Relaxed structures: Hf2MnNi9

One point defect at a time was put into Hf2MnNi9: Ni vacancy (site 4 of 4); Mn-on-Hf antisite. The perfect cell has 48 atoms. Its lattice was held, and the atoms relaxed.

Hf2MnNi9 (P4/mmm), spin-polarized, relaxed in PBEsol:
{"group": "P4/mmm", "cell": {"a": 3.638, "c": 10.802}, "sites": [["Hf", "2g", 0, 0, 0.3265], ["Mn", "1a", 0, 0, 0], ["Ni", "1c", 0.5, 0.5, 0], ["Ni", "2e", 0, 0.5, 0.5], ["Ni", "2h", 0.5, 0.5, 0.3297], ["Ni", "4i", 0, 0.5, 0.1566]]}

Hf2MnNi9 (P4/mmm), spin-polarized, relaxed in r2SCAN (doubtful):
{"group": "P4/mmm", "cell": {"a": 3.662, "c": 10.886}, "sites": [["Hf", "2g", 0, 0, 0.3275], ["Mn", "1a", 0, 0, 0], ["Ni", "1c", 0.5, 0.5, 0], ["Ni", "2e", 0, 0.5, 0.5], ["Ni", "2h", 0.5, 0.5, 0.3306], ["Ni", "4i", 0, 0.5, 0.1578]]}

A neutral Ni vacancy (site 4 of 4) in Hf2MnNi9 (P4/mmm), 48-atom cell, spin-polarized, relaxed in PBEsol:
{"group": "Imm2", "cell": {"a": 7.276, "b": 7.276, "c": 21.605}, "sites": [["Hf", "4c", 0.2401, 0, 0.409], ["Hf", "4c", 0.246, 0, 0.9141], ["Hf", "4c", 0.2486, 0.5, 0.5868], ["Hf", "4c", 0.2487, 0.5, 0.0864], ["Mn", "4c", 0.24, 0, 0.2529], ["Mn", "4c", 0.25, 0, 0.7494], ["Ni", "2a", 0, 0, 0.0006], ["Ni", "2a", 0, 0, 0.1721], ["Ni", "2a", 0, 0, 0.4987], ["Ni", "2a", 0, 0, 0.6715], ["Ni", "2a", 0, 0, 0.8282], ["Ni", "2b", 0, 0.5, 0.1715], ["Ni", "2b", 0, 0.5, 0.3293], ["Ni", "2b", 0, 0.5, 0.5007], ["Ni", "2b", 0, 0.5, 0.6732], ["Ni", "2b", 0, 0.5, 0.8276], ["Ni", "2b", 0, 0.5, 0.9976], ["Ni", "4d", 0, 0.2486, 0.5852], ["Ni", "4d", 0, 0.2495, 0.085], ["Ni", "4d", 0, 0.25, 0.75], ["Ni", "4d", 0, 0.2512, 0.2513], ["Ni", "4d", 0, 0.2554, 0.9146], ["Ni", "4d", 0, 0.2557, 0.4159], ["Ni", "8e", 0.2483, 0.2447, 0.8282], ["Ni", "8e", 0.2492, 0.2491, 0.1722], ["Ni", "8e", 0.2496, 0.2525, 0.9993]]}

A neutral Ni vacancy (site 4 of 4) in Hf2MnNi9 (P4/mmm), 48-atom cell, spin-polarized, relaxed in r2SCAN (doubtful):
{"group": "Imm2", "cell": {"a": 7.323, "b": 7.323, "c": 21.773}, "sites": [["Hf", "4c", 0.2402, 0, 0.4095], ["Hf", "4c", 0.2463, 0, 0.9146], ["Hf", "4c", 0.2485, 0.5, 0.5864], ["Hf", "4c", 0.2486, 0.5, 0.086], ["Mn", "4c", 0.2387, 0, 0.2532], ["Mn", "4c", 0.2486, 0, 0.7492], ["Ni", "2a", 0, 0, 0.0006], ["Ni", "2a", 0, 0, 0.1717], ["Ni", "2a", 0, 0, 0.4987], ["Ni", "2a", 0, 0, 0.6708], ["Ni", "2a", 0, 0, 0.829], ["Ni", "2b", 0, 0.5, 0.1706], ["Ni", "2b", 0, 0.5, 0.3295], ["Ni", "2b", 0, 0.5, 0.5008], ["Ni", "2b", 0, 0.5, 0.6726], ["Ni", "2b", 0, 0.5, 0.8282], ["Ni", "2b", 0, 0.5, 0.9976], ["Ni", "4d", 0, 0.2485, 0.5846], ["Ni", "4d", 0, 0.2493, 0.0845], ["Ni", "4d", 0, 0.2508, 0.7502], ["Ni", "4d", 0, 0.2554, 0.4168], ["Ni", "4d", 0, 0.2554, 0.2509], ["Ni", "4d", 0, 0.2555, 0.9152], ["Ni", "8e", 0.2487, 0.244, 0.829], ["Ni", "8e", 0.2495, 0.2526, 0.9994], ["Ni", "8e", 0.2498, 0.2483, 0.1715]]}

A neutral Mn-on-Hf antisite in Hf2MnNi9 (P4/mmm), 48-atom cell, spin-polarized, relaxed in PBEsol:
{"group": "I4mm", "cell": {"a": 7.276, "c": 21.605}, "sites": [["Hf", "2a", 0, 0, 0.337], ["Hf", "2a", 0, 0, 0.6634], ["Hf", "2a", 0, 0, 0.8363], ["Hf", "4b", 0, 0.5, 0.1634], ["Hf", "4b", 0, 0.5, 0.3349], ["Mn", "2a", 0, 0, 0.1626], ["Mn", "2a", 0, 0, 0.5], ["Mn", "2a", 0, 0, 0.9995], ["Mn", "4b", 0, 0.5, 0.0019], ["Ni", "8c", 0.2448, 0.2448, 0.1648], ["Ni", "8c", 0.2491, 0.2491, 0.0004], ["Ni", "8c", 0.2498, 0.2498, 0.335], ["Ni", "8d", 0, 0.2442, 0.08], ["Ni", "8d", 0, 0.2442, 0.2482], ["Ni", "8d", 0, 0.2498, 0.5784], ["Ni", "8d", 0, 0.2501, 0.7495], ["Ni", "8d", 0, 0.251, 0.9218], ["Ni", "8d", 0, 0.2515, 0.4221]]}

A neutral Mn-on-Hf antisite in Hf2MnNi9 (P4/mmm), 48-atom cell, spin-polarized, relaxed in r2SCAN (doubtful):
{"group": "I4mm", "cell": {"a": 7.323, "c": 21.773}, "sites": [["Hf", "2a", 0, 0, 0.3365], ["Hf", "2a", 0, 0, 0.664], ["Hf", "2a", 0, 0, 0.8361], ["Hf", "4b", 0, 0.5, 0.1641], ["Hf", "4b", 0, 0.5, 0.3345], ["Mn", "2a", 0, 0, 0.163], ["Mn", "2a", 0, 0, 0.5001], ["Mn", "2a", 0, 0, 0.9996], ["Mn", "4b", 0, 0.5, 0.0017], ["Ni", "8c", 0.246, 0.246, 0.1653], ["Ni", "8c", 0.2493, 0.2493, 0.0003], ["Ni", "8c", 0.2498, 0.2498, 0.3344], ["Ni", "8d", 0, 0.2453, 0.0803], ["Ni", "8d", 0, 0.2456, 0.2487], ["Ni", "8d", 0, 0.2498, 0.7495], ["Ni", "8d", 0, 0.25, 0.5793], ["Ni", "8d", 0, 0.2511, 0.4213], ["Ni", "8d", 0, 0.2515, 0.921]]}
